Relaxed structures: Mn2SSe

In Mn2SSe, one Se atom in 7 was replaced by Cl or I. All runs used one cell of 28 atoms, in which the atoms and the lattice relaxed.

Cl substituting for Se in Mn2SSe (R-3m), 1 in 7, spin-polarized, relaxed in PBEsol (GPAW):
{"group": "R-3", "cell": {"a": 9.623, "c": 17.742}, "sites": [["Cl", "3b", 0, 0, 0.5], ["Mn", "6c", 0, 0, 0.251], ["Mn", "18f", 0.0465, 0.2386, 0.9269], ["Mn", "18f", 0.0549, 0.2559, 0.4054], ["S", "3a", 0, 0, 0], ["S", "18f", 0.0493, 0.232, 0.6637], ["Se", "18f", 0.0485, 0.2424, 0.1655]]}

I substituting for Se in Mn2SSe (R-3m), 1 in 7, spin-polarized, relaxed in PBEsol (GPAW):
{"group": "R-3", "cell": {"a": 9.671, "c": 17.828}, "sites": [["I", "3a", 0, 0, 0], ["Mn", "6c", 0, 0, 0.2519], ["Mn", "18f", 0.0436, 0.8067, 0.4263], ["Mn", "18f", 0.0599, 0.7942, 0.9013], ["S", "3b", 0, 0, 0.5], ["S", "18f", 0.0535, 0.8217, 0.1637], ["Se", "18f", 0.0467, 0.8046, 0.6654]]}
